Relaxed structures: HfZrO4

Biaxial strain was applied to HfZrO4 in the (001) plane. Positive strain is tensile. The atoms and the rest of the lattice relaxed, so that the only stress is the imposed one.

HfZrO4 (P-4m2), -1.2% biaxial strain in the (001) plane, relaxed in PBE (Quantum ESPRESSO):
{"group": "P-4m2", "cell": {"a": 3.568, "c": 5.29}, "sites": [["Hf", "1a", 0, 0, 0], ["O", "2g", 0, 0.5, 0.3028], ["O", "2g", 0, 0.5, 0.8051], ["Zr", "1c", 0.5, 0.5, 0.5]]}

HfZrO4 (P-4m2), +2.4% biaxial strain in the (001) plane, other dimensions held, relaxed in PBE (Quantum ESPRESSO):
{"group": "P-4m2", "cell": {"a": 3.698, "c": 5.261}, "sites": [["Hf", "1a", 0, 0, 0], ["O", "2g", 0, 0.5, 0.3111], ["O", "2g", 0, 0.5, 0.8133], ["Zr", "1c", 0.5, 0.5, 0.5]]}
